Relaxed structures: Zr6CN5

One point defect at a time was put into Zr6CN5: N vacancy (site 3 of 3); Zr vacancy (site 1 of 4); Zr vacancy (site 2 of 4). The perfect cell has 24 atoms. Its lattice was held, and the atoms relaxed.

Zr6CN5 (P2/m), relaxed in PBEsol (Quantum ESPRESSO):
{"group": "P2/m", "cell": {"a": 5.607, "b": 3.233, "c": 7.908, "beta": 90.01}, "sites": [["C", "1g", 0.5, 0, 0.5], ["N", "1f", 0, 0.5, 0.5], ["N", "2m", 0.1649, 0, 0.8365], ["N", "2n", 0.3317, 0.5, 0.165], ["Zr", "1b", 0, 0.5, 0], ["Zr", "1d", 0.5, 0, 0], ["Zr", "2m", 0.1686, 0, 0.3341], ["Zr", "2n", 0.335, 0.5, 0.6666]]}

A neutral N vacancy (site 3 of 3) in Zr6CN5 (P2/m), 24-atom cell, relaxed in PBEsol (Quantum ESPRESSO):
{"group": "C2/m", "cell": {"a": 11.213, "b": 6.467, "c": 9.693, "beta": 125.33}, "sites": [["C", "4f", 0.25, 0.25, 0.5], ["N", "2c", 0, 0, 0.5], ["N", "4i", 0.1657, 0, 0.1641], ["N", "4i", 0.1674, 0.5, 0.1665], ["N", "8j", 0.086, 0.2497, 0.8375], ["Zr", "4g", 0, 0.2484, 0], ["Zr", "4i", 0.0855, 0.5, 0.3285], ["Zr", "4i", 0.0859, 0, 0.3366], ["Zr", "4i", 0.249, 0, 0.9997], ["Zr", "8j", 0.1705, 0.2432, 0.6703]]}

A neutral Zr vacancy (site 1 of 4) in Zr6CN5 (P2/m), 24-atom cell, relaxed in PBEsol (Quantum ESPRESSO):
{"group": "C2/m", "cell": {"a": 11.213, "b": 6.467, "c": 9.693, "beta": 125.33}, "sites": [["C", "4i", 0.249, 0.5, 0.501], ["N", "4h", 0, 0.2534, 0.5], ["N", "4i", 0.0863, 0.5, 0.8386], ["N", "4i", 0.0907, 0, 0.8305], ["N", "8j", 0.1741, 0.2614, 0.1721], ["Zr", "2b", 0, 0.5, 0], ["Zr", "4e", 0.25, 0.25, 0], ["Zr", "4i", 0.1637, 0, 0.6597], ["Zr", "4i", 0.1717, 0.5, 0.672], ["Zr", "8j", 0.0829, 0.247, 0.327]]}

A neutral Zr vacancy (site 2 of 4) in Zr6CN5 (P2/m), 24-atom cell, relaxed in PBEsol (Quantum ESPRESSO):
23
Lattice="-5.6066 3.2334 -0.0005 5.6066 3.2334 0.0005 -0.0007 3.2334 -7.9077" pbc="T T T"
Zr -2.775 6.467 -7.852
Zr -0.022 4.875 -7.844
Zr -0.022 8.059 -7.844
N -1.907 4.772 -6.673
N 3.699 4.928 -6.672
N 1.006 6.467 -6.686
N 0.926 3.233 -6.6
Zr -0.941 3.233 -5.265
Zr 1.863 4.847 -5.26
Zr -3.744 4.853 -5.26
C 2.8 6.467 -3.964
N 0.043 1.693 -3.89
C 2.745 3.233 -3.916
N 0.043 4.774 -3.89
Zr 3.755 4.83 -2.699
Zr -1.852 4.871 -2.699
Zr 0.911 6.467 -2.691
Zr 0.944 3.233 -2.599
N -0.937 3.233 -1.278
N -3.746 4.823 -1.302
N 1.861 4.878 -1.301
N -0.912 6.467 -1.294
Zr 2.804 3.233 -0.054
